Relaxed structures: ErCo2Si2

The amount of Al in ErCo2Si2 was varied, by putting it in place of one Si atom in cells of 45, 25 and 10 atoms. In each cell the atoms and the lattice relaxed.

ErCo2Si2 (I4/mmm), spin-polarized, relaxed in r2SCAN:
{"group": "I4/mmm", "cell": {"a": 3.826, "c": 9.699}, "sites": [["Co", "4d", 0, 0.5, 0.25], ["Er", "2a", 0, 0, 0], ["Si", "4e", 0, 0, 0.3714]]}

ErCo2Si2 (I4/mmm), spin-polarized, relaxed in HSE06:
{"group": "I4/mmm", "cell": {"a": 3.827, "c": 9.625}, "sites": [["Co", "4d", 0, 0.5, 0.25], ["Er", "2a", 0, 0, 0], ["Si", "4e", 0, 0, 0.3696]]}

Al substituting for Si in ErCo2Si2 (I4/mmm), 25% Al, spin-polarized, relaxed in PBEsol:
10
Lattice="3.868 3.868 0 3.8703 -3.8703 0 -1.934 -1.934 -4.851" pbc="T T T"
Er 1.935 -1.935 -4.799
Er 1.934 1.934 -4.848
Si 0 0 -3.589
Si 3.869 -0.001 -3.558
Co 3.925 -1.941 -2.455
Co 5.809 -0.057 -2.455
Co 1.929 0.054 -2.455
Co 3.814 1.939 -2.455
Al 1.935 -1.935 -1.267
Si 1.934 1.934 -1.226

Al substituting for Si in ErCo2Si2 (I4/mmm), 25% Al, spin-polarized, relaxed in HSE06:
10
Lattice="3.8862 3.8862 0 3.888 -3.888 0 -1.9431 -1.9431 -4.7996" pbc="T T T"
Er 1.944 -1.944 -4.747
Si 0 0 -3.515
Si 3.887 -0.001 -3.499
Co 3.939 -1.946 -2.427
Co 5.832 -0.052 -2.427
Co 1.942 0.051 -2.427
Co 3.836 1.944 -2.427
Al 1.944 -1.944 -1.281
Si 1.943 1.943 -1.242
Er 0 0 -0.004
